Relaxed structures: ScB2

In ScB2, one Sc atom in 8 was replaced by K, Zn or Ba. All runs used one cell of 24 atoms, in which the atoms and the lattice relaxed.

K substituting for Sc in ScB2 (P6/mmm), 1 in 8, relaxed in r2SCAN:
{"group": "P6/mmm", "cell": {"a": 6.321, "c": 7.28}, "sites": [["B", "4h", "1/3", "2/3", 0.2525], ["B", "12o", 0.1693, 0.3386, 0.2642], ["K", "1a", 0, 0, 0], ["Sc", "1b", 0, 0, 0.5], ["Sc", "3f", 0, 0.5, 0], ["Sc", "3g", 0, 0.5, 0.5]]}

K substituting for Sc in ScB2 (P6/mmm), 1 in 8, relaxed in PBEsol:
{"group": "P6/mmm", "cell": {"a": 6.284, "c": 7.197}, "sites": [["B", "4h", "1/3", "2/3", 0.2531], ["B", "12o", 0.1692, 0.3383, 0.264], ["K", "1a", 0, 0, 0], ["Sc", "1b", 0, 0, 0.5], ["Sc", "3f", 0, 0.5, 0], ["Sc", "3g", 0, 0.5, 0.5]]}

K substituting for Sc in ScB2 (P6/mmm), 1 in 8, relaxed in HSE06:
{"group": "P6/mmm", "cell": {"a": 6.313, "c": 7.239}, "sites": [["B", "4h", "1/3", "2/3", 0.2521], ["B", "12o", 0.1692, 0.3384, 0.2641], ["K", "1a", 0, 0, 0], ["Sc", "1b", 0, 0, 0.5], ["Sc", "3f", 0, 0.5, 0], ["Sc", "3g", 0, 0.5, 0.5]]}

Zn substituting for Sc in ScB2 (P6/mmm), 1 in 8, relaxed in r2SCAN:
{"group": "P6/mmm", "cell": {"a": 6.244, "c": 7.052}, "sites": [["B", "4h", "1/3", "2/3", 0.2454], ["B", "12o", 0.1667, 0.3334, 0.2539], ["Sc", "1b", 0, 0, 0.5], ["Sc", "3f", 0, 0.5, 0], ["Sc", "3g", 0, 0.5, 0.5], ["Zn", "1a", 0, 0, 0]]}

Zn substituting for Sc in ScB2 (P6/mmm), 1 in 8, relaxed in PBEsol:
{"group": "P6/mmm", "cell": {"a": 6.211, "c": 6.969}, "sites": [["B", "4h", "1/3", "2/3", 0.2455], ["B", "12o", 0.1669, 0.3338, 0.2541], ["Sc", "1b", 0, 0, 0.5], ["Sc", "3f", 0, 0.5, 0], ["Sc", "3g", 0, 0.5, 0.5], ["Zn", "1a", 0, 0, 0]]}

Zn substituting for Sc in ScB2 (P6/mmm), 1 in 8, relaxed in HSE06:
{"group": "P6/mmm", "cell": {"a": 6.236, "c": 7.021}, "sites": [["B", "4h", "1/3", "2/3", 0.2453], ["B", "12o", 0.1668, 0.3335, 0.2545], ["Sc", "1b", 0, 0, 0.5], ["Sc", "3f", 0, 0.5, 0], ["Sc", "3g", 0, 0.5, 0.5], ["Zn", "1a", 0, 0, 0]]}

Ba substituting for Sc in ScB2 (P6/mmm), 1 in 8, relaxed in r2SCAN:
{"group": "P6/mmm", "cell": {"a": 6.357, "c": 7.419}, "sites": [["B", "4h", "1/3", "2/3", 0.2585], ["B", "12o", 0.1718, 0.3436, 0.269], ["Ba", "1a", 0, 0, 0], ["Sc", "1b", 0, 0, 0.5], ["Sc", "3f", 0, 0.5, 0], ["Sc", "3g", 0, 0.5, 0.5]]}

Ba substituting for Sc in ScB2 (P6/mmm), 1 in 8, relaxed in PBEsol:
{"group": "P6/mmm", "cell": {"a": 6.313, "c": 7.326}, "sites": [["B", "4h", "1/3", "2/3", 0.2581], ["B", "12o", 0.1712, 0.3424, 0.269], ["Ba", "1a", 0, 0, 0], ["Sc", "1b", 0, 0, 0.5], ["Sc", "3f", 0, 0.5, 0], ["Sc", "3g", 0, 0.5, 0.5]]}

Ba substituting for Sc in ScB2 (P6/mmm), 1 in 8, relaxed in HSE06:
{"group": "P6/mmm", "cell": {"a": 6.347, "c": 7.374}, "sites": [["B", "4h", "1/3", "2/3", 0.2585], ["B", "12o", 0.1718, 0.3437, 0.2684], ["Ba", "1a", 0, 0, 0], ["Sc", "1b", 0, 0, 0.5], ["Sc", "3f", 0, 0.5, 0], ["Sc", "3g", 0, 0.5, 0.5]]}
